Nb2Sn2S5Se3 (Cm)

This crystal was derived from W2Sn2S5Se3 (Cm; itself made from SnS2 by substitution) by replacing W by Nb.

The geometry is from rev-vdW-DF2 (VASP, 450 eV cutoff) under symmetry constraints.

Computing times, on virtual CPUs of a shared server
Method | k-points | One run
rev-vdW-DF2 (VASP) | 9×5×9 | 3.9 min on 8 CPUs
revTPSS (VASP) | 9×5×9 | 3.8 min on 12 CPUs
One run is the wall time to compute the 12-atom cell from scratch, at fixed geometry with those k-points, plus any analysis of its bands, orbitals and charges, which differs between methods.

A machine-learned potential finds that this structure, once disturbed, distorts and gains at least 7 meV per atom. The density of states is a broadened average over interpolated bands, and can be 20% or more from the value at the Fermi level itself. The formation energy's elemental references include the S8 molecule. A review of the runs doubts the density of states, as the average over energy may be far from the value at the Fermi level itself, and can even change the other way.

data_Nb2Sn2S5Se3
_symmetry_space_group_name_H-M 'Cm'
_symmetry_Int_Tables_number 8
_cell_length_a 24.328
_cell_length_b 3.599
_cell_length_c 6.641
_cell_angle_alpha 90
_cell_angle_beta 104.76
_cell_angle_gamma 90
loop_
_atom_site_label
_atom_site_fract_x
_atom_site_fract_y
_atom_site_fract_z
S1 0.2509 0 0.2224
S2 0.8682 0 0.162
S3 0.1251 0 0.7641
S4 0.5017 0 0.516
S5 0.7509 0 0.7401
Se1 0.3797 0 0.7308
Se2 0.6287 0 0.3278
Se3 0.9975 0 0.0339
Sn1 0.8183 0 0.4641
Sn2 0.572 0 0.919
Nb1 0.0549 0 0.4066
Nb2 0.3021 0 0.963

Property | rev-vdW-DF2
Formation energy (eV/atom) | −0.688
Volume per atom (Å³) | 23.43
Density of states within 0.4 eV of E_F (states/eV per atom) | 0.37

It has no band gap in rev-vdW-DF2.